Relaxed structures: LiFeTiO4

One point defect at a time was put into LiFeTiO4: O vacancy (site 3 of 4); Ti-on-Fe antisite; O interstitial. The perfect cell has 28 atoms. Its lattice was held, and the atoms relaxed.

LiFeTiO4 (C2), spin-polarized, relaxed in PBE (VASP):
{"group": "C2", "cell": {"a": 5.516, "b": 9.508, "c": 3.841, "beta": 134.12}, "sites": [["Fe", "2a", 0, 0.9978, 0], ["Li", "2a", 0, 0.4603, 0], ["O", "2a", 0, 0.218, 0], ["O", "2a", 0, 0.7775, 0], ["O", "2b", 0, 0.5322, 0.5], ["O", "2b", 0, 0.9538, 0.5], ["Ti", "2b", 0, 0.739, 0.5]]}

A neutral O vacancy (site 3 of 4) in LiFeTiO4 (C2), 28-atom cell, spin-polarized, relaxed in PBE (VASP):
27
Lattice="-3.8405 3.959 0 5.7618 1.9806 4.754 5.7618 1.9806 -4.754" pbc="T T T"
O 5.746 2.028 -2.617
Ti 1.754 4.009 -2.604
Ti 5.403 3.958 -2.523
O -0.061 3.948 -2.28
O 3.68 3.934 -2.276
O 5.8 3.945 -0.606
O 9.348 3.982 -0.646
Li 1.932 5.93 -0.56
Li 5.665 5.948 -0.563
Li 1.877 1.98 -0.525
O -1.934 3.935 -0.502
O 1.835 3.97 -0.487
Fe -0.059 3.936 0.01
Fe 3.722 3.915 0.013
Fe 7.59 3.973 0.201
O 3.813 5.878 0.239
O 7.535 6.032 0.225
O -0.019 1.957 0.294
O 3.751 1.955 0.292
O -0.068 3.937 2.13
O 3.741 3.881 2.096
Ti 4.059 1.989 2.223
O 7.616 3.968 2.206
Ti 3.879 6.016 2.151
O 1.951 5.92 2.523
Li 3.658 3.97 4.134
Fe 5.745 2.028 4.681

A neutral Ti-on-Fe antisite in LiFeTiO4 (C2), 28-atom cell, spin-polarized, relaxed in PBE (VASP):
28
Lattice="-3.8405 3.959 0 5.7618 1.9806 4.754 5.7618 1.9806 -4.754" pbc="T T T"
Ti 5.762 1.981 -4.722
O 5.762 1.981 -2.78
Ti 1.912 3.888 -2.495
Ti 5.772 4.033 -2.495
O 3.842 3.96 -2.164
O 7.689 3.941 -2.148
O -0.006 3.979 -2.148
O 1.928 3.97 -0.47
O 5.755 3.95 -0.47
Li 1.948 1.984 -0.371
Li 5.762 1.981 -0.397
O -1.945 3.967 -0.412
O 9.628 3.953 -0.412
Li 5.735 5.936 -0.371
Fe 3.842 3.96 -0.068
Fe 7.651 3.936 -0.005
Fe 0.033 3.984 -0.005
O -0.005 1.95 0.278
O 3.853 2.013 0.332
O 3.83 5.908 0.332
O 7.688 5.97 0.278
O 0.015 3.956 2.097
O 7.668 3.964 2.097
O 3.842 3.96 2.162
Ti 3.832 2.021 2.287
Ti 3.851 5.899 2.287
O 5.762 1.981 2.699
Li 3.842 3.96 4.367

A neutral O interstitial in LiFeTiO4 (C2), 28-atom cell, spin-polarized, relaxed in PBE (VASP):
29
Lattice="-3.8405 3.959 0 5.7618 1.9806 4.754 5.7618 1.9806 -4.754" pbc="T T T"
O 1.924 5.86 -2.746
Ti 1.846 4.019 -2.596
Ti 5.813 4.106 -2.602
O 3.798 3.804 -2.41
O -0.005 4.037 -2.103
O 1.946 3.824 -0.573
O 5.767 3.98 -0.647
Li 1.959 5.902 -0.598
Li 5.767 5.997 -0.647
O 3.84 6.11 -0.635
Fe 3.856 3.735 -0.467
O 9.552 3.993 -0.456
O -1.906 4.067 -0.345
Fe 7.648 4.052 -0.105
Fe 0.058 3.984 -0.036
O -0.034 1.991 0.228
Li 1.957 1.966 0.231
O 7.596 5.959 0.189
O 4.006 2.005 0.304
O 3.822 5.34 0.608
O 7.575 3.845 1.801
O 0.02 3.951 2.023
O 1.949 2.028 2.256
Ti 3.886 2.247 2.306
O 3.881 4.005 2.486
Ti 3.829 6.036 2.453
O 1.923 5.934 2.697
Li 3.823 4.011 4.508
Fe 5.708 2.011 4.706
